Relaxed structures: Hf5Si3

In Hf5Si3, one Si atom in 12 was replaced by Ga or Sb. All runs used one cell of 32 atoms, in which the atoms and the lattice relaxed.

Hf5Si3 (P63/mcm), relaxed in r2SCAN:
{"group": "P6_3/mcm", "cell": {"a": 7.861, "c": 5.481}, "sites": [["Hf", "4d", "1/3", "2/3", 0], ["Hf", "6g", 0, 0.253, 0.75], ["Si", "6g", 0, 0.3906, 0.25]]}

Hf5Si3 (P63/mcm), relaxed in HSEsol:
{"group": "P6_3/mcm", "cell": {"a": 7.819, "c": 5.451}, "sites": [["Hf", "4d", "1/3", "2/3", 0], ["Hf", "6g", 0, 0.253, 0.25], ["Si", "6g", 0, 0.391, 0.75]]}

Hf5Si3 (P63/mcm), relaxed in HSE06:
{"group": "P6_3/mcm", "cell": {"a": 7.869, "c": 5.498}, "sites": [["Hf", "4d", "1/3", "2/3", 0], ["Hf", "6g", 0, 0.2534, 0.25], ["Si", "6g", 0, 0.3908, 0.75]]}

Ga substituting for Si in Hf5Si3 (P63/mcm), 1 in 12, relaxed in r2SCAN:
{"group": "Amm2", "cell": {"a": 10.986, "b": 13.636, "c": 7.869}, "sites": [["Ga", "2b", 0.5, 0, 0.6084], ["Hf", "2a", 0, 0, 0.2526], ["Hf", "2b", 0.5, 0, 0.249], ["Hf", "4c", 0.2469, 0, 0.7488], ["Hf", "4d", 0, 0.1267, 0.8735], ["Hf", "4e", 0.5, 0.127, 0.8754], ["Hf", "8f", 0.1246, 0.1666, 0.4998], ["Hf", "8f", 0.2489, 0.1264, 0.1267], ["Hf", "8f", 0.3742, 0.168, 0.4993], ["Si", "2a", 0, 0, 0.6095], ["Si", "4c", 0.2514, 0, 0.3913], ["Si", "4d", 0, 0.1952, 0.1952], ["Si", "4e", 0.5, 0.1953, 0.1958], ["Si", "8f", 0.2498, 0.1949, 0.8044]]}

Ga substituting for Si in Hf5Si3 (P63/mcm), 1 in 12, relaxed in PBEsol:
{"group": "Amm2", "cell": {"a": 10.906, "b": 13.561, "c": 7.824}, "sites": [["Ga", "2b", 0.5, 0, 0.6078], ["Hf", "2a", 0, 0, 0.2516], ["Hf", "2b", 0.5, 0, 0.2479], ["Hf", "4c", 0.247, 0, 0.7498], ["Hf", "4d", 0, 0.1262, 0.8739], ["Hf", "4e", 0.5, 0.1266, 0.8758], ["Hf", "8f", 0.1246, 0.1666, 0.4997], ["Hf", "8f", 0.249, 0.1259, 0.1262], ["Hf", "8f", 0.3743, 0.1679, 0.4993], ["Si", "2a", 0, 0, 0.6085], ["Si", "4c", 0.2513, 0, 0.3921], ["Si", "4d", 0, 0.1956, 0.1955], ["Si", "4e", 0.5, 0.1957, 0.1962], ["Si", "8f", 0.2498, 0.1953, 0.8041]]}

Ga substituting for Si in Hf5Si3 (P63/mcm), 1 in 12, relaxed in HSEsol:
{"group": "Amm2", "cell": {"a": 10.92, "b": 13.564, "c": 7.829}, "sites": [["Ga", "2b", 0.5, 0, 0.608], ["Hf", "2a", 0, 0, 0.2525], ["Hf", "2b", 0.5, 0, 0.2491], ["Hf", "4c", 0.247, 0, 0.7488], ["Hf", "4d", 0, 0.1266, 0.8736], ["Hf", "4e", 0.5, 0.1268, 0.8755], ["Hf", "8f", 0.1245, 0.1667, 0.4997], ["Hf", "8f", 0.2489, 0.1263, 0.1266], ["Hf", "8f", 0.3742, 0.1681, 0.4993], ["Si", "2a", 0, 0, 0.609], ["Si", "4c", 0.2514, 0, 0.3918], ["Si", "4d", 0, 0.1955, 0.1954], ["Si", "4e", 0.5, 0.1955, 0.1961], ["Si", "8f", 0.2498, 0.1951, 0.8042]]}

Ga substituting for Si in Hf5Si3 (P63/mcm), 1 in 12, relaxed in HSE06:
{"group": "Amm2", "cell": {"a": 11.016, "b": 13.654, "c": 7.88}, "sites": [["Ga", "2b", 0.5, 0, 0.6082], ["Hf", "2a", 0, 0, 0.2529], ["Hf", "2b", 0.5, 0, 0.2493], ["Hf", "4c", 0.2468, 0, 0.7485], ["Hf", "4d", 0, 0.1269, 0.8733], ["Hf", "4e", 0.5, 0.1271, 0.8754], ["Hf", "8f", 0.1245, 0.1667, 0.4997], ["Hf", "8f", 0.2488, 0.1265, 0.1269], ["Hf", "8f", 0.3741, 0.1682, 0.4992], ["Si", "2a", 0, 0, 0.6093], ["Si", "4c", 0.2516, 0, 0.3916], ["Si", "4d", 0, 0.1953, 0.1953], ["Si", "4e", 0.5, 0.1954, 0.1959], ["Si", "8f", 0.2497, 0.1949, 0.8043]]}

Sb substituting for Si in Hf5Si3 (P63/mcm), 1 in 12, relaxed in r2SCAN:
{"group": "Amm2", "cell": {"a": 11.005, "b": 13.732, "c": 7.885}, "sites": [["Hf", "2a", 0, 0, 0.2518], ["Hf", "2b", 0.5, 0, 0.2405], ["Hf", "4c", 0.2421, 0, 0.7492], ["Hf", "4d", 0, 0.1274, 0.8725], ["Hf", "4e", 0.5, 0.1322, 0.8811], ["Hf", "8f", 0.1245, 0.1666, 0.4995], ["Hf", "8f", 0.2499, 0.1275, 0.1276], ["Hf", "8f", 0.373, 0.1705, 0.498], ["Sb", "2b", 0.5, 0, 0.6105], ["Si", "2a", 0, 0, 0.6089], ["Si", "4c", 0.2489, 0, 0.3897], ["Si", "4d", 0, 0.1949, 0.1945], ["Si", "4e", 0.5, 0.1956, 0.1976], ["Si", "8f", 0.249, 0.1945, 0.8046]]}

Sb substituting for Si in Hf5Si3 (P63/mcm), 1 in 12, relaxed in PBEsol:
{"group": "Amm2", "cell": {"a": 10.921, "b": 13.654, "c": 7.84}, "sites": [["Hf", "2a", 0, 0, 0.2508], ["Hf", "2b", 0.5, 0, 0.2395], ["Hf", "4c", 0.2423, 0, 0.7503], ["Hf", "4d", 0, 0.1269, 0.8729], ["Hf", "4e", 0.5, 0.1316, 0.8814], ["Hf", "8f", 0.1244, 0.1665, 0.4996], ["Hf", "8f", 0.2499, 0.127, 0.1272], ["Hf", "8f", 0.3729, 0.1705, 0.498], ["Sb", "2b", 0.5, 0, 0.6094], ["Si", "2a", 0, 0, 0.608], ["Si", "4c", 0.2491, 0, 0.3908], ["Si", "4d", 0, 0.1953, 0.1949], ["Si", "4e", 0.5, 0.196, 0.1979], ["Si", "8f", 0.2489, 0.1948, 0.8042]]}

Sb substituting for Si in Hf5Si3 (P63/mcm), 1 in 12, relaxed in HSEsol:
{"group": "Amm2", "cell": {"a": 10.94, "b": 13.651, "c": 7.841}, "sites": [["Hf", "2a", 0, 0, 0.2518], ["Hf", "2b", 0.5, 0, 0.2409], ["Hf", "4c", 0.2429, 0, 0.7492], ["Hf", "4d", 0, 0.1274, 0.8726], ["Hf", "4e", 0.5, 0.1319, 0.8806], ["Hf", "8f", 0.1246, 0.1666, 0.4997], ["Hf", "8f", 0.25, 0.1274, 0.1276], ["Hf", "8f", 0.3731, 0.1703, 0.4981], ["Sb", "2b", 0.5, 0, 0.6097], ["Si", "2a", 0, 0, 0.6084], ["Si", "4c", 0.2489, 0, 0.3903], ["Si", "4d", 0, 0.1952, 0.1949], ["Si", "4e", 0.5, 0.1958, 0.1976], ["Si", "8f", 0.249, 0.1948, 0.8044]]}

Sb substituting for Si in Hf5Si3 (P63/mcm), 1 in 12, relaxed in HSE06:
{"group": "Amm2", "cell": {"a": 11.035, "b": 13.743, "c": 7.892}, "sites": [["Hf", "2a", 0, 0, 0.2523], ["Hf", "2b", 0.5, 0, 0.2411], ["Hf", "4c", 0.2427, 0, 0.7488], ["Hf", "4d", 0, 0.1277, 0.8723], ["Hf", "4e", 0.5, 0.1323, 0.8806], ["Hf", "8f", 0.1246, 0.1666, 0.4996], ["Hf", "8f", 0.25, 0.1276, 0.1278], ["Hf", "8f", 0.3732, 0.1704, 0.4981], ["Sb", "2b", 0.5, 0, 0.6101], ["Si", "2a", 0, 0, 0.6088], ["Si", "4c", 0.249, 0, 0.39], ["Si", "4d", 0, 0.195, 0.1947], ["Si", "4e", 0.5, 0.1957, 0.1974], ["Si", "8f", 0.249, 0.1946, 0.8045]]}
